Relaxed structures: EuTiO3

In EuTiO3, every Eu atom was replaced by Ca, Sr, Ba or Pb. Each began in the structure of EuTiO3, and the atoms and the lattice relaxed within its symmetry.

PbTiO3 (I4/mcm), unstable to distortion according to a learned potential, relaxed in PBEsol (VASP):
{"group": "I4/mcm", "cell": {"a": 5.537, "c": 7.864}, "sites": [["O", "4a", 0, 0, 0.25], ["O", "8h", 0.2305, 0.2695, 0], ["Pb", "4b", 0, 0.5, 0.25], ["Ti", "4c", 0, 0, 0]]}
